Crystal record: KHgS (C2/m)

The starting structure is that of KTlO (C2/m), with Tl replaced by Hg and O replaced by S.

We optimised the atoms and lattice with plane-wave r2SCAN in VASP, keeping the symmetry. We then ran the hybrid PBE0@PBE (GPAW) on the result. For comparison we relaxed it with PBEsol (VASP) and the machine-learned potential PET-OMAD-S.

Computing times, on virtual CPUs of a shared Intel Xeon server
Method | k-points | One run
r2SCAN (VASP) | 6×4×6 | not given
r2SCAN (GPAW) | 6×4×6 | 5.3 min on 8 CPUs
PBEsol (VASP) | 6×4×6 | not given
r2SCAN+rVV10 (VASP) | 6×4×6 | not given
PBE0@PBE (GPAW) | 4×2×4 | 3.5 min on 2 CPUs
PET-OMAD-S | n/a | under 1 s on 1 CPU
One run is the wall time to compute the 6-atom cell from scratch, at fixed geometry with those k-points, plus any analysis of its bands, orbitals and charges, which differs between methods.

The PBE0@PBE k-mesh misses a band edge, which was reached by a step of 0.18 eV along the r2SCAN bands. Spin-orbit coupling is left out of the properties listed below, though the crystal holds Hg. The formation energy's elemental references include the S8 molecule.

The crystal is monoclinic (C2/m). Its primitive cell in POSCAR format:
KHgS
1.0
0 4.2763 0
-1.4769 0 7.1665
5.5212 -2.1381 0.1035
S K Hg
2 2 2
Direct
0.1822 0.7617 0.3644
0.8178 0.2383 0.6356
0.8798 0.6831 0.7595
0.1202 0.3169 0.2405
0.3935 0.069 0.7871
0.6065 0.931 0.2129

Property | r2SCAN | PBE0@PBE | PBEsol | PET-OMAD-S
Band gap (eV) | 1.25 | 2.32 | 0.98 | n/a
Formation energy (eV/atom) | −0.780 | n/a | −0.679 | −0.688
Volume per atom (Å³) | 28.31 | n/a | 27.52 | 27.40
Bulk modulus (GPa) | n/a | n/a | 30 | 29
Harmonic-mean electron mass (m_e) | 0.368 | n/a | 0.336 | n/a
Harmonic-mean hole mass (m_e) | 1.56 | n/a | n/a | n/a

In r2SCAN the gap is indirect; the valence edge is mainly S p; the conduction edge is mainly Hg s and S p.

At 0 K, PBEsol finds no imaginary vibration at the zone centre.